Relaxed structures: V2AuCu

In V2AuCu, every Au atom was replaced by Zn or Ag. Each began in the structure of V2AuCu, and the atoms and the lattice relaxed within its symmetry.

V2AuCu (P4mm), relaxed in PBEsol (our DFT code):
{"group": "P4mm", "cell": {"a": 3.101, "c": 5.677}, "sites": [["Au", "1b", 0.5, 0.5, 0.7142], ["Cu", "1a", 0, 0, 0.4592], ["V", "1a", 0, 0, 0.9979], ["V", "1b", 0.5, 0.5, 0.2192]]}

V2AuCu (P4mm), relaxed in AM05 (VASP):
{"group": "P4mm", "cell": {"a": 3.099, "c": 5.675}, "sites": [["Au", "1b", 0.5, 0.5, 0.7143], ["Cu", "1a", 0, 0, 0.4599], ["V", "1a", 0, 0, 0.9978], ["V", "1b", 0.5, 0.5, 0.2186]]}

V2AuCu (P4mm), relaxed in SOGGA11 (VASP):
{"group": "P4mm", "cell": {"a": 3.192, "c": 5.754}, "sites": [["Au", "1b", 0.5, 0.5, 0.7149], ["Cu", "1a", 0, 0, 0.4669], ["V", "1a", 0, 0, 0.9886], ["V", "1b", 0.5, 0.5, 0.2201]]}

V2AuCu (P4mm), relaxed in rev-vdW-DF2 (CP2K):
{"group": "P4mm", "cell": {"a": 3.133, "c": 5.735}, "sites": [["Au", "1b", 0.5, 0.5, 0.7153], ["Cu", "1a", 0, 0, 0.4589], ["V", "1a", 0, 0, 0.9987], ["V", "1b", 0.5, 0.5, 0.2175]]}

V2ZnCu (P4mm), relaxed in PBEsol (our DFT code):
{"group": "P4mm", "cell": {"a": 3.043, "c": 5.56}, "sites": [["Cu", "1a", 0, 0, 0.4797], ["V", "1a", 0, 0, 0.9915], ["V", "1b", 0.5, 0.5, 0.2062], ["Zn", "1b", 0.5, 0.5, 0.7131]]}

V2ZnCu (P4mm), relaxed in AM05 (VASP):
{"group": "P4mm", "cell": {"a": 3.042, "c": 5.576}, "sites": [["Cu", "1a", 0, 0, 0.4792], ["V", "1a", 0, 0, 0.9917], ["V", "1b", 0.5, 0.5, 0.2061], ["Zn", "1b", 0.5, 0.5, 0.7136]]}

V2ZnCu (P4mm), relaxed in rev-vdW-DF2 (CP2K):
{"group": "P4mm", "cell": {"a": 3.08, "c": 5.625}, "sites": [["Cu", "1a", 0, 0, 0.4788], ["V", "1a", 0, 0, 0.9928], ["V", "1b", 0.5, 0.5, 0.2048], ["Zn", "1b", 0.5, 0.5, 0.7141]]}

V2AgCu (P4mm), relaxed in PBEsol (our DFT code) (doubtful: two programs disagree under PBEsol):
{"group": "P4mm", "cell": {"a": 3.071, "c": 5.793}, "sites": [["Ag", "1b", 0.5, 0.5, 0.712], ["Cu", "1a", 0, 0, 0.4577], ["V", "1a", 0, 0, 0.0055], ["V", "1b", 0.5, 0.5, 0.2153]]}

V2AgCu (P4mm), relaxed in AM05 (VASP):
{"group": "P4mm", "cell": {"a": 3.069, "c": 5.794}, "sites": [["Ag", "1b", 0.5, 0.5, 0.7122], ["Cu", "1a", 0, 0, 0.4581], ["V", "1a", 0, 0, 0.0054], ["V", "1b", 0.5, 0.5, 0.2149]]}

V2AgCu (P4mm), relaxed in SOGGA11 (VASP):
{"group": "P4mm", "cell": {"a": 3.169, "c": 5.973}, "sites": [["Ag", "1b", 0.5, 0.5, 0.7128], ["Cu", "1a", 0, 0, 0.4601], ["V", "1a", 0, 0, 0.003], ["V", "1b", 0.5, 0.5, 0.2146]]}

V2AgCu (P4mm), relaxed in rev-vdW-DF2 (CP2K):
{"group": "P4mm", "cell": {"a": 3.097, "c": 5.919}, "sites": [["Ag", "1b", 0.5, 0.5, 0.7135], ["Cu", "1a", 0, 0, 0.4557], ["V", "1a", 0, 0, 0.009], ["V", "1b", 0.5, 0.5, 0.2123]]}

V2ZnCu (P4mm), held on the lattice of V2AuCu, relaxed in r2SCAN (our DFT code):
{"group": "P4mm", "cell": {"a": 3.116, "c": 5.732}, "sites": [["Cu", "1a", 0, 0, 0.4775], ["V", "1a", 0, 0, 0.9935], ["V", "1b", 0.5, 0.5, 0.2047], ["Zn", "1b", 0.5, 0.5, 0.7148]]}

V2ZnCu (P4mm), held on the lattice of V2AuCu, relaxed in PBEsol (our DFT code):
{"group": "P4mm", "cell": {"a": 3.101, "c": 5.677}, "sites": [["Cu", "1a", 0, 0, 0.4779], ["V", "1a", 0, 0, 0.9941], ["V", "1b", 0.5, 0.5, 0.2041], ["Zn", "1b", 0.5, 0.5, 0.7144]]}

V2ZnCu (P4mm), held on the lattice of V2AuCu, relaxed in AM05 (VASP):
{"group": "P4mm", "cell": {"a": 3.099, "c": 5.675}, "sites": [["Cu", "1a", 0, 0, 0.4776], ["V", "1a", 0, 0, 0.9939], ["V", "1b", 0.5, 0.5, 0.2042], ["Zn", "1b", 0.5, 0.5, 0.7149]]}

V2ZnCu (P4mm), held on the lattice of V2AuCu, relaxed in rev-vdW-DF2 (CP2K):
{"group": "P4mm", "cell": {"a": 3.133, "c": 5.735}, "sites": [["Cu", "1a", 0, 0, 0.477], ["V", "1a", 0, 0, 0.9955], ["V", "1b", 0.5, 0.5, 0.2028], ["Zn", "1b", 0.5, 0.5, 0.7151]]}
